Relaxed structures from a DFT study of Cr on Zn's site in ZnTe (F-43m)

They can include metastable forms and reference structures, such as a clean host or a free molecule. Learned potentials proposed many of the starting structures, and made any amorphous part.

A periodic cell (CrTe27Zn26, charge +4), relaxed in r2SCAN+rVV10:
54
Lattice="9.1221 0 -9.1221 0 9.1221 -9.1221 9.1221 9.1221 0" pbc="T T T"
Te 10.523 10.536 -16.851
Te 16.779 16.776 -16.787
Te 13.688 13.675 -16.702
Te 10.633 7.611 -13.662
Te 7.614 10.618 -13.665
Te 13.685 10.687 -13.68
Te 10.666 13.679 -13.675
Te 16.707 13.676 -13.685
Te 13.684 16.7 -13.682
Zn 6.096 6.098 -12.147
Zn 9.12 9.129 -12.128
Zn 12.138 12.163 -12.132
Te 13.683 13.674 -10.656
Te 10.627 4.587 -10.627
Te 7.599 7.595 -10.643
Te 13.662 7.607 -10.638
Te 4.58 10.617 -10.629
Te 10.637 10.625 -10.637
Te 7.608 13.643 -10.635
Te 10.591 16.777 -10.577
Te 16.828 10.553 -10.532
Zn 9.121 6.132 -9.122
Zn 6.116 9.128 -9.121
Zn 12.13 9.126 -9.123
Zn 9.122 12.141 -9.121
Cr 9.115 18.193 -9.129
Zn 6.025 3.111 -9.035
Zn 3.09 6.044 -9.045
Te 7.617 4.587 -7.616
Te 4.582 7.61 -7.608
Te 10.643 7.595 -7.601
Te 7.606 10.625 -7.607
Te 13.664 10.613 -7.617
Te 10.632 13.643 -7.611
Zn 3.055 3.053 -6.065
Zn 6.066 6.085 -6.063
Zn 12.15 6.103 -6.094
Zn 9.122 9.127 -6.113
Zn 6.112 12.163 -6.105
Zn 6.028 0.07 -6.025
Zn 9.035 3.125 -6.008
Zn 0.075 6.047 -6.034
Zn 3.098 9.075 -6.022
Te 4.558 4.554 -4.563
Te 7.607 7.607 -4.581
Te 10.627 10.612 -4.578
Zn 3.098 0.069 -3.094
Zn 0.086 3.114 -3.1
Zn 6.065 3.062 -3.057
Zn 3.056 6.086 -3.056
Zn 9.05 6.054 -3.077
Zn 6.037 9.079 -3.086
Zn 3.108 3.121 -0.087
Zn 6.039 6.05 -0.073

A periodic cell (CrTe27Zn26, charge +4, net moment 2 μB), relaxed in r2SCAN+rVV10:
54
Lattice="9.1221 0 -9.1221 0 9.1221 -9.1221 9.1221 9.1221 0" pbc="T T T"
Te 10.607 10.631 -16.766
Te 13.678 13.654 -16.712
Te 16.708 16.698 -16.707
Te 10.638 7.603 -13.679
Te 7.598 10.636 -13.676
Te 13.682 10.643 -13.684
Te 10.654 13.653 -13.689
Te 16.715 13.658 -13.679
Te 13.683 16.691 -13.682
Zn 6.092 6.091 -12.154
Zn 12.172 6.104 -12.17
Zn 9.11 9.149 -12.153
Zn 15.189 9.124 -12.175
Zn 12.149 12.177 -12.147
Te 13.687 13.657 -10.651
Te 10.665 16.697 -10.653
Te 10.642 4.578 -10.643
Te 7.599 7.585 -10.645
Te 13.68 7.601 -10.638
Te 4.571 10.636 -10.646
Te 10.635 10.613 -10.636
Te 16.748 10.649 -10.609
Te 7.605 13.661 -10.64
Zn 6.054 3.086 -9.054
Zn 3.089 6.048 -9.066
Zn 9.121 6.118 -9.121
Zn 6.093 9.148 -9.134
Zn 12.151 9.147 -9.108
Zn 9.122 12.179 -9.12
Cr 9.113 18.178 -9.133
Te 7.602 4.578 -7.599
Te 4.567 7.603 -7.604
Te 10.645 7.58 -7.598
Te 7.608 10.613 -7.608
Te 13.671 10.631 -7.597
Te 10.64 13.66 -7.603
Zn 3.047 3.059 -6.072
Zn 9.068 3.082 -6.058
Zn 6.074 6.104 -6.069
Zn 12.155 6.094 -6.085
Zn 3.054 9.122 -6.067
Zn 9.133 9.148 -6.088
Zn 6.097 12.176 -6.092
Zn 6.042 0.052 -6.039
Zn 0.051 6.05 -6.038
Te 4.56 4.561 -4.562
Te 7.607 7.6 -4.561
Te 10.645 10.632 -4.566
Zn 3.084 0.052 -3.078
Zn 0.06 3.084 -3.065
Zn 9.081 6.053 -3.079
Zn 6.077 3.066 -3.047
Zn 3.065 3.084 -0.058
Zn 6.04 6.052 -0.044

A periodic cell (CrTe27Zn26, charge +2, net moment 2 μB), relaxed in r2SCAN+rVV10:
54
Lattice="9.1221 0 -9.1221 0 9.1221 -9.1221 9.1221 9.1221 0" pbc="T T T"
Te 10.59 10.618 -16.776
Te 13.672 13.663 -16.712
Te 16.672 16.715 -16.667
Te 10.64 7.605 -13.678
Te 7.606 10.64 -13.664
Te 13.681 10.651 -13.684
Te 10.655 13.664 -13.692
Te 16.712 13.667 -13.676
Te 13.681 16.696 -13.684
Zn 12.155 12.16 -12.152
Zn 6.095 6.092 -12.148
Zn 9.125 9.127 -12.143
Te 13.69 13.668 -10.652
Te 10.7 16.713 -10.693
Te 10.642 4.577 -10.643
Te 7.602 7.598 -10.643
Te 13.681 7.603 -10.639
Te 4.58 10.64 -10.636
Te 10.642 10.642 -10.642
Te 16.764 10.632 -10.598
Te 7.608 13.678 -10.636
Zn 6.061 3.077 -9.062
Zn 3.084 6.059 -9.075
Zn 9.122 6.106 -9.12
Zn 6.101 9.126 -9.118
Zn 12.146 9.125 -9.125
Zn 9.123 12.156 -9.121
Cr 9.115 18.128 -9.131
Te 7.6 4.576 -7.598
Te 4.566 7.606 -7.603
Te 10.642 7.599 -7.602
Te 7.602 10.642 -7.602
Te 13.665 10.638 -7.607
Te 10.636 13.678 -7.607
Zn 3.043 3.066 -6.077
Zn 9.07 3.073 -6.06
Zn 6.069 6.097 -6.066
Zn 12.15 6.09 -6.094
Zn 3.054 9.108 -6.067
Zn 9.119 9.125 -6.097
Zn 6.091 12.159 -6.088
Zn 6.026 0.078 -6.021
Zn 0.043 6.058 -6.038
Te 4.561 4.561 -4.561
Te 7.605 7.602 -4.561
Te 10.636 10.638 -4.578
Zn 3.1 0.078 -3.095
Zn 0.055 3.077 -3.061
Zn 3.055 6.096 -3.051
Zn 9.089 6.055 -3.077
Zn 6.068 9.108 -3.054
Zn 6.08 3.068 -3.04
Zn 3.06 3.072 -0.054
Zn 6.045 6.056 -0.035

A periodic cell (CrTe27Zn26, charge +2, net moment 4 μB), relaxed in r2SCAN+rVV10:
54
Lattice="9.1221 0 -9.1221 0 9.1221 -9.1221 9.1221 9.1221 0" pbc="T T T"
Te 10.705 10.606 -16.655
Te 13.684 13.677 -16.719
Te 16.709 16.722 -16.714
Zn 9.144 6.091 -15.185
Te 10.643 7.591 -13.665
Te 7.601 10.637 -13.673
Te 13.684 10.658 -13.681
Te 10.648 13.678 -13.681
Te 16.72 13.677 -13.683
Te 13.683 16.708 -13.682
Zn 6.09 6.093 -12.154
Zn 12.154 6.072 -12.155
Zn 9.121 9.138 -12.152
Zn 12.154 12.18 -12.152
Te 16.66 10.593 -10.706
Te 10.653 16.717 -10.658
Te 10.631 4.531 -10.63
Te 7.603 7.591 -10.64
Te 13.664 7.585 -10.646
Te 4.569 10.637 -10.642
Te 10.64 10.638 -10.639
Te 7.602 13.682 -10.642
Te 13.683 13.677 -10.645
Cr 9.128 0.048 -9.122
Zn 6.068 3.048 -9.106
Zn 3.057 6.09 -9.097
Zn 9.123 6.094 -9.12
Zn 15.186 6.09 -9.139
Zn 6.091 9.138 -9.123
Zn 12.154 9.136 -9.121
Zn 9.122 12.182 -9.122
Te 7.613 4.532 -7.612
Te 4.576 7.592 -7.599
Te 10.641 7.591 -7.602
Te 7.604 10.638 -7.604
Te 13.672 10.635 -7.601
Te 10.64 13.68 -7.602
Zn 6.057 0.043 -6.053
Zn 3.042 3.066 -6.079
Zn 9.114 3.053 -6.061
Zn 6.088 6.073 -6.09
Zn 12.158 6.095 -6.086
Zn 9.123 9.136 -6.089
Zn 6.092 12.18 -6.089
Zn 3.097 9.1 -6.023
Te 4.561 4.556 -4.561
Te 7.598 7.585 -4.58
Te 10.642 10.635 -4.572
Zn 3.067 0.043 -3.065
Zn 0.014 3.048 -3.054
Zn 9.105 6.088 -3.06
Zn 6.024 9.093 -3.097
Zn 6.082 3.066 -3.039
Zn 3.057 3.051 -0.005

A periodic cell (CrTe27Zn26, net moment 4 μB), relaxed in r2SCAN+rVV10:
54
Lattice="9.1221 0 -9.1221 0 9.1221 -9.1221 9.1221 9.1221 0" pbc="T T T"
Te 10.672 10.68 -16.682
Te 13.682 13.684 -16.717
Te 16.727 16.647 -16.708
Zn 12.167 9.14 -15.193
Zn 15.201 12.167 -15.201
Te 10.644 7.599 -13.68
Te 7.606 10.639 -13.686
Te 13.682 10.645 -13.683
Te 10.651 13.683 -13.685
Te 16.713 13.683 -13.682
Te 13.683 16.742 -13.682
Zn 9.122 3.074 -12.172
Zn 6.079 6.097 -12.161
Zn 12.167 6.089 -12.161
Zn 9.125 9.126 -12.16
Zn 15.199 9.139 -12.17
Zn 12.166 12.167 -12.163
Te 16.688 10.688 -10.688
Te 10.644 16.648 -10.654
Te 10.643 4.566 -10.643
Te 7.6 7.6 -10.642
Te 13.684 7.599 -10.643
Te 4.554 10.641 -10.633
Te 10.644 10.639 -10.644
Te 7.595 13.662 -10.645
Te 13.682 13.684 -10.649
Zn 6.079 3.069 -9.126
Zn 12.163 3.067 -9.111
Zn 3.056 6.066 -9.105
Zn 9.123 6.089 -9.12
Zn 6.08 9.126 -9.118
Zn 12.165 9.126 -9.123
Zn 9.123 12.162 -9.12
Te 7.6 4.565 -7.601
Te 4.56 7.598 -7.599
Te 10.644 7.6 -7.601
Te 7.599 10.639 -7.6
Te 13.69 10.639 -7.61
Te 10.651 13.658 -7.596
Zn 6.101 0.016 -6.098
Zn 3.052 3.032 -6.072
Zn 9.126 3.071 -6.071
Zn 0.023 6.056 -6.056
Zn 6.081 6.088 -6.079
Zn 12.168 6.096 -6.078
Zn 9.122 9.126 -6.081
Te 4.562 4.554 -4.56
Te 7.6 7.6 -4.563
Te 10.636 10.639 -4.557
Zn 9.104 6.059 -3.062
Zn 3.023 0.018 -3.021
Zn 6.075 3.035 -3.044
Zn 6.07 6.068 -0.01
Cr 9.118 9.118 -0.006

A periodic cell (CrTe27Zn26, charge -2, net moment 2 μB), relaxed in r2SCAN+rVV10:
54
Lattice="9.1221 0 -9.1221 0 9.1221 -9.1221 9.1221 9.1221 0" pbc="T T T"
Zn 12.176 12.179 -18.218
Te 16.817 16.667 -16.801
Te 10.693 10.686 -16.685
Te 13.681 13.701 -16.706
Zn 15.286 18.126 -15.278
Zn 12.168 9.14 -15.21
Zn 9.142 12.176 -15.205
Zn 15.192 12.181 -15.191
Zn 12.198 15.234 -15.172
Te 10.64 7.586 -13.692
Te 7.6 10.627 -13.714
Te 13.683 10.641 -13.684
Te 10.663 13.69 -13.699
Te 16.7 13.712 -13.68
Te 13.682 16.79 -13.679
Zn 9.125 9.139 -12.181
Zn 15.231 9.156 -12.161
Zn 6.073 12.122 -12.17
Zn 12.177 12.184 -12.177
Zn 18.215 12.185 -12.178
Zn 15.165 15.241 -12.182
Zn 12.172 6.106 -12.148
Zn 9.173 15.189 -12.127
Zn 12.07 18.123 -12.084
Te 4.526 10.627 -10.655
Te 16.734 10.66 -10.675
Te 7.59 13.647 -10.66
Te 10.642 4.562 -10.645
Te 7.6 7.606 -10.645
Te 13.716 7.597 -10.633
Te 10.652 10.639 -10.643
Te 13.656 13.724 -10.649
Te 10.484 16.755 -10.538
Zn 15.202 12.167 -9.195
Zn 12.075 15.232 -9.18
Cr 9.099 0.1 -9.067
Zn 9.122 6.092 -9.115
Zn 6.048 9.131 -9.123
Zn 12.196 9.137 -9.114
Zn 9.115 12.166 -9.115
Zn 6.122 15.184 -9.093
Te 7.595 4.553 -7.612
Te 4.539 7.576 -7.615
Te 10.65 7.606 -7.596
Te 7.589 10.626 -7.59
Te 13.73 10.63 -7.6
Te 10.658 13.642 -7.587
Zn 6.088 6.099 -6.09
Zn 12.185 12.123 -6.073
Zn 9.107 15.18 -6.104
Zn 9.124 9.129 -6.046
Te 4.564 4.556 -4.559
Te 7.61 7.577 -4.542
Te 10.65 10.634 -4.533

A periodic cell (CrTe27Zn26, charge -2, net moment 4 μB), relaxed in r2SCAN+rVV10:
54
Lattice="9.1221 0 -9.1221 0 9.1221 -9.1221 9.1221 9.1221 0" pbc="T T T"
Cr 9.139 9.132 -18.225
Zn 12.159 12.17 -18.218
Zn 15.208 15.201 -18.226
Te 10.685 10.687 -16.675
Te 13.685 13.683 -16.72
Te 16.69 16.687 -16.689
Zn 12.16 9.149 -15.203
Zn 9.143 12.172 -15.203
Zn 15.19 12.164 -15.203
Zn 18.221 15.206 -15.208
Zn 15.209 18.225 -15.204
Te 10.648 7.597 -13.685
Te 7.603 10.643 -13.682
Te 13.686 10.641 -13.679
Te 10.645 13.684 -13.679
Te 16.723 13.68 -13.682
Te 13.682 16.721 -13.682
Zn 12.163 6.089 -12.158
Zn 9.122 9.121 -12.174
Zn 15.208 9.154 -12.161
Zn 6.081 12.16 -12.159
Zn 12.162 12.164 -12.176
Zn 18.219 12.168 -12.154
Zn 9.136 15.204 -12.161
Zn 15.199 15.202 -12.166
Zn 12.156 18.225 -12.158
Te 16.699 10.671 -10.668
Te 10.67 16.689 -10.676
Te 10.646 4.559 -10.64
Te 7.603 7.604 -10.64
Te 13.7 7.599 -10.642
Te 4.557 10.642 -10.639
Te 10.647 10.64 -10.643
Te 7.604 13.682 -10.641
Te 13.683 13.68 -10.642
Zn 9.121 6.081 -9.123
Zn 6.068 9.121 -9.121
Zn 12.172 9.123 -9.132
Zn 9.116 12.16 -9.129
Zn 15.212 12.169 -9.148
Zn 12.154 15.208 -9.148
Te 7.603 4.56 -7.598
Te 4.554 7.597 -7.597
Te 10.646 7.607 -7.6
Te 7.6 10.641 -7.598
Te 13.691 10.641 -7.599
Te 10.642 13.681 -7.603
Zn 6.083 6.09 -6.084
Zn 12.158 6.079 -6.085
Zn 9.113 9.124 -6.077
Zn 12.158 12.161 -6.086
Te 4.564 4.559 -4.559
Te 7.601 7.601 -4.552
Te 10.643 10.641 -4.556

A periodic cell (CrTe27Zn26, charge -1, net moment 5 μB), relaxed in r2SCAN+rVV10:
54
Lattice="9.1221 0 -9.1221 0 9.1221 -9.1221 9.1221 9.1221 0" pbc="T T T"
Zn 12.153 12.163 -18.214
Zn 15.208 15.209 -18.216
Te 10.663 10.665 -16.7
Te 13.68 13.677 -16.724
Te 16.686 16.682 -16.683
Zn 12.155 9.159 -15.209
Zn 9.15 12.163 -15.211
Zn 15.195 12.175 -15.192
Zn 12.166 15.201 -15.199
Zn 18.222 15.211 -15.202
Zn 15.208 18.225 -15.202
Te 10.642 7.599 -13.687
Te 7.601 10.64 -13.686
Te 13.682 10.637 -13.683
Te 10.641 13.677 -13.686
Te 16.723 13.678 -13.681
Te 13.682 16.718 -13.683
Zn 12.16 6.097 -12.155
Zn 9.125 9.13 -12.169
Zn 15.212 9.16 -12.154
Zn 6.087 12.165 -12.156
Zn 12.172 12.174 -12.171
Zn 18.22 12.167 -12.152
Zn 9.146 15.209 -12.16
Zn 15.202 15.203 -12.164
Zn 12.161 18.224 -12.16
Te 16.696 10.675 -10.669
Te 10.682 16.679 -10.682
Te 10.643 4.557 -10.642
Te 7.6 7.598 -10.643
Te 13.691 7.598 -10.642
Te 4.555 10.641 -10.643
Te 10.645 10.642 -10.643
Te 7.601 13.685 -10.641
Te 13.685 13.678 -10.643
Zn 9.123 6.081 -9.12
Zn 6.072 9.129 -9.118
Zn 12.175 9.128 -9.122
Zn 9.123 12.175 -9.12
Zn 15.213 12.168 -9.145
Zn 12.162 15.209 -9.144
Cr 9.121 18.223 -9.129
Te 7.601 4.557 -7.599
Te 4.554 7.598 -7.601
Te 10.644 7.599 -7.6
Te 7.599 10.643 -7.599
Te 13.688 10.641 -7.599
Te 10.641 13.685 -7.601
Zn 3.038 3.044 -6.083
Zn 6.087 6.096 -6.084
Zn 9.121 9.129 -6.071
Te 4.561 4.56 -4.56
Te 7.601 7.598 -4.555
Te 10.642 10.641 -4.557

A periodic cell (CrTe27Zn26, charge +1, net moment 3 μB), relaxed in r2SCAN+rVV10:
54
Lattice="9.1221 0 -9.1221 0 9.1221 -9.1221 9.1221 9.1221 0" pbc="T T T"
Te 10.705 10.608 -16.656
Te 13.684 13.683 -16.718
Te 16.707 16.73 -16.714
Zn 9.146 6.09 -15.184
Zn 9.113 12.173 -15.179
Te 10.647 7.593 -13.665
Te 7.606 10.639 -13.667
Te 13.684 10.673 -13.682
Te 10.649 13.683 -13.682
Te 16.719 13.683 -13.683
Te 13.683 16.716 -13.683
Zn 6.09 6.092 -12.153
Zn 12.153 12.172 -12.15
Zn 9.127 9.125 -12.147
Te 16.661 10.592 -10.705
Te 10.652 16.725 -10.66
Te 10.631 4.536 -10.63
Te 7.604 7.596 -10.64
Te 13.664 7.59 -10.648
Te 4.573 10.639 -10.637
Te 10.64 10.644 -10.64
Te 7.603 13.684 -10.641
Te 13.683 13.683 -10.646
Cr 9.128 0.051 -9.121
Zn 6.067 3.048 -9.104
Zn 3.057 6.089 -9.094
Zn 9.123 6.088 -9.12
Zn 6.095 9.125 -9.117
Zn 12.151 9.124 -9.126
Zn 3.06 12.171 -9.13
Zn 9.122 12.169 -9.122
Te 7.614 4.536 -7.612
Te 4.578 7.594 -7.597
Te 10.641 7.596 -7.603
Te 7.604 10.644 -7.604
Te 13.668 10.638 -7.606
Te 10.638 13.684 -7.604
Zn 6.057 0.055 -6.051
Zn 3.041 3.063 -6.08
Zn 6.088 6.064 -6.088
Zn 12.157 6.091 -6.087
Zn 9.117 9.123 -6.093
Zn 6.093 12.172 -6.091
Zn 3.102 9.093 -6.019
Te 4.561 4.557 -4.561
Te 7.596 7.59 -4.58
Te 10.637 10.638 -4.576
Zn 3.068 0.054 -3.065
Zn 0.015 3.048 -3.056
Zn 9.102 6.083 -3.061
Zn 6.019 9.086 -3.102
Zn 6.082 3.062 -3.038
Zn 3.035 6.063 -3.033
Zn 6.065 6.085 -0.021

A periodic cell (CrTe64Zn63, net moment 4 μB), relaxed in r2SCAN+rVV10:
128
Lattice="-12.1628 0 12.1628 0 12.1628 12.1628 -12.1628 12.1628 0" pbc="T T T"
Zn -6.081 6.087 0.003
Zn -9.111 9.104 0.014
Zn -6.073 3.038 3.037
Zn -9.115 6.073 3.046
Zn -6.086 9.128 3.04
Zn -15.177 12.163 3.02
Zn -12.145 9.094 3.064
Te -4.559 4.561 4.56
Te -7.602 7.6 4.561
Te -10.636 10.641 4.557
Te -13.672 13.685 4.551
Zn -6.081 0.004 6.082
Zn -9.124 3.04 6.087
Zn -3.038 3.04 6.075
Zn -12.158 6.086 6.082
Zn -6.081 6.084 6.082
Zn -0.005 6.085 6.081
Zn -15.199 9.126 6.082
Zn -9.12 9.127 6.08
Zn -3.042 9.127 6.083
Zn -12.158 12.165 6.077
Zn -6.082 12.164 6.081
Te -7.603 4.561 7.603
Te -10.64 7.601 7.601
Te -4.56 7.601 7.603
Te -13.679 10.643 7.601
Te -7.599 10.64 7.602
Te -16.723 13.683 7.604
Te -10.64 13.683 7.598
Te -13.683 16.72 7.599
Zn -6.09 3.039 9.127
Zn -12.173 3.073 9.111
Zn -15.207 6.087 9.119
Zn -9.123 6.084 9.124
Zn -3.046 6.075 9.118
Zn -18.245 9.126 9.127
Zn -12.163 9.123 9.122
Zn -6.077 9.128 9.123
Zn -0.017 9.095 9.099
Zn -15.202 12.163 9.124
Zn -9.12 12.167 9.12
Zn -12.16 15.205 9.12
Zn -9.121 18.245 9.122
Te -10.644 4.561 10.646
Te -13.685 7.6 10.641
Te -7.6 7.602 10.641
Te -16.725 10.644 10.647
Te -10.641 10.643 10.641
Te -4.55 10.644 10.638
Te -13.683 13.684 10.643
Te -7.598 13.683 10.641
Te -16.727 16.72 10.644
Te -10.642 16.723 10.642
Te -13.687 19.748 10.636
Te -19.779 13.682 10.653
Zn -15.205 3.066 12.149
Cr -12.168 0.007 12.161
Zn -9.121 3.064 12.178
Zn -12.163 6.089 12.163
Zn -6.081 6.086 12.16
Zn -15.204 9.123 12.163
Zn -9.122 9.123 12.163
Zn -3.05 9.105 12.15
Zn -18.251 12.164 12.169
Zn -12.163 12.165 12.163
Zn -6.074 12.165 12.157
Zn -15.205 15.205 12.166
Zn -9.12 15.205 12.159
Zn -12.162 18.243 12.163
Te -13.681 4.562 13.682
Te -16.725 7.602 13.686
Te -10.64 7.6 13.686
Te -19.774 10.645 13.689
Te -13.684 10.642 13.685
Te -7.6 10.644 13.679
Te -22.777 13.718 13.726
Te -16.727 13.683 13.686
Te -10.642 13.684 13.683
Te -4.545 13.682 13.674
Te -19.754 16.734 13.685
Te -13.683 16.724 13.684
Te -7.597 16.719 13.682
Te -10.636 19.747 13.691
Te -16.727 19.758 13.682
Te -13.666 22.732 13.682
Zn -12.152 3.071 15.213
Zn -15.202 6.084 15.202
Zn -9.119 6.086 15.207
Zn -12.163 9.123 15.204
Zn -6.081 9.126 15.199
Zn -21.279 12.181 15.215
Zn -15.206 12.167 15.206
Zn -9.123 12.163 15.202
Zn -18.247 15.206 15.207
Zn -12.166 15.205 15.205
Zn -15.204 18.245 15.204
Te -13.685 7.601 16.725
Te -16.726 10.64 16.725
Te -10.647 10.643 16.725
Te -19.754 13.68 16.735
Te -13.685 13.683 16.728
Te -7.602 13.682 16.722
Te -22.803 16.735 16.737
Te -16.724 16.723 16.724
Te -10.643 16.72 16.727
Te -19.762 19.77 16.727
Te -13.683 19.754 16.731
Te -16.716 22.805 16.716
Zn -9.127 9.126 18.244
Zn -12.168 12.165 18.25
Zn -21.281 15.206 18.242
Zn -15.207 15.206 18.246
Zn -18.244 18.249 18.244
Te -13.689 10.641 19.769
Te -16.735 13.68 19.753
Te -10.651 13.685 19.776
Te -19.765 16.723 19.765
Te -13.686 16.737 19.751
Te -22.805 19.753 19.757
Te -16.726 19.77 19.763
Te -19.772 22.805 19.772
Zn -15.212 12.18 21.271
Zn -9.147 12.162 21.307
Zn -18.242 15.206 21.281
Te -13.716 13.721 22.759
Te -16.735 16.734 22.804
Te -19.761 19.758 22.807
Te -22.821 22.73 22.807

A periodic cell (CrTe64Zn63, charge -1, net moment 5 μB), relaxed in r2SCAN+rVV10:
128
Lattice="-12.1628 0 12.1628 0 12.1628 12.1628 -12.1628 12.1628 0" pbc="T T T"
Te -4.56 4.559 4.561
Te -7.603 7.602 4.56
Te -10.643 10.643 4.551
Te -13.683 13.682 4.55
Zn -6.081 6.085 6.082
Zn -9.131 9.133 6.074
Zn -12.164 12.166 6.064
Zn -15.195 15.197 6.074
Te -7.602 4.56 7.603
Te -10.643 7.601 7.602
Te -4.559 7.603 7.604
Te -13.683 10.642 7.598
Te -7.601 10.642 7.601
Te -16.724 13.682 7.602
Te -10.643 13.682 7.598
Te -13.682 16.723 7.601
Zn -9.131 6.076 9.13
Zn -12.168 9.122 9.12
Zn -6.074 9.134 9.131
Zn -15.205 12.159 9.12
Zn -9.12 12.169 9.12
Zn -18.252 15.196 9.131
Zn -12.158 15.207 9.12
Zn -15.195 18.252 9.13
Te -10.642 4.551 10.643
Te -13.682 7.597 10.643
Te -7.601 7.6 10.643
Te -16.727 10.642 10.643
Te -10.642 10.641 10.643
Te -4.55 10.642 10.644
Te -19.776 13.682 10.643
Te -13.683 13.682 10.642
Te -7.598 13.682 10.644
Te -16.725 16.723 10.643
Te -10.642 16.726 10.643
Te -13.682 19.773 10.643
Zn -12.163 6.067 12.163
Zn -15.206 9.122 12.158
Zn -9.12 9.122 12.168
Zn -18.262 12.165 12.161
Zn -12.163 12.165 12.163
Zn -6.063 12.166 12.165
Zn -21.29 15.202 12.194
Zn -15.206 15.207 12.168
Zn -9.12 15.207 12.158
Zn -18.248 18.243 12.169
Zn -12.162 18.263 12.163
Zn -15.206 21.284 12.192
Cr -12.17 24.317 12.168
Te -13.682 4.55 13.684
Te -16.724 7.6 13.683
Te -10.642 7.598 13.683
Te -19.775 10.643 13.682
Te -13.683 10.641 13.684
Te -7.598 10.642 13.684
Te -22.774 13.714 13.714
Te -16.727 13.682 13.683
Te -10.642 13.682 13.684
Te -4.547 13.682 13.684
Te -19.756 16.732 13.687
Te -13.683 16.727 13.684
Te -7.6 16.723 13.683
Te -16.739 19.749 13.688
Te -10.642 19.775 13.683
Te -13.721 22.761 13.723
Zn -15.195 6.076 15.195
Zn -18.252 9.133 15.194
Zn -12.158 9.122 15.205
Zn -21.288 12.197 15.2
Zn -15.206 12.169 15.206
Zn -9.12 12.159 15.205
Zn -24.294 15.202 15.198
Zn -18.248 15.209 15.208
Zn -12.168 15.207 15.206
Zn -6.073 15.196 15.194
Zn -21.281 18.242 15.207
Zn -15.208 18.249 15.208
Zn -9.131 18.252 15.195
Zn -18.242 21.282 15.208
Zn -12.191 21.285 15.206
Zn -15.201 24.296 15.203
Te -13.682 7.6 16.724
Te -16.725 10.642 16.725
Te -10.642 10.642 16.728
Te -19.754 13.686 16.734
Te -13.682 13.682 16.728
Te -7.601 13.682 16.724
Te -22.801 16.731 16.732
Te -16.724 16.723 16.726
Te -10.643 16.724 16.725
Te -13.687 19.75 16.739
Te -19.763 19.762 16.725
Te -16.735 22.8 16.736
Zn -18.245 12.173 18.244
Zn -21.281 15.209 18.24
Zn -15.208 15.209 18.249
Zn -24.319 18.243 18.241
Zn -18.244 18.246 18.244
Zn -12.169 18.244 18.247
Zn -21.281 21.282 18.246
Zn -15.208 21.282 18.241
Zn -18.244 24.323 18.244
Zn -15.195 9.133 18.251
Zn -12.161 12.166 18.262
Zn -9.131 15.196 18.251
Te -13.682 10.642 19.776
Te -16.734 13.686 19.755
Te -10.641 13.682 19.777
Te -19.763 16.723 19.764
Te -13.686 16.731 19.758
Te -22.801 19.75 19.75
Te -16.724 19.762 19.764
Te -19.752 22.8 19.753
Zn -15.201 12.197 21.287
Zn -18.24 15.209 21.281
Zn -12.193 15.203 21.29
Zn -21.28 18.249 21.28
Zn -15.207 18.242 21.281
Zn -24.296 21.286 21.283
Zn -18.247 21.282 21.281
Zn -21.286 24.296 21.286
Te -13.713 13.713 22.773
Te -16.73 16.731 22.802
Te -19.75 19.75 22.802
Te -22.771 22.768 22.769
Zn -15.197 15.202 24.294
Zn -18.241 18.243 24.319
Zn -21.284 21.288 24.295
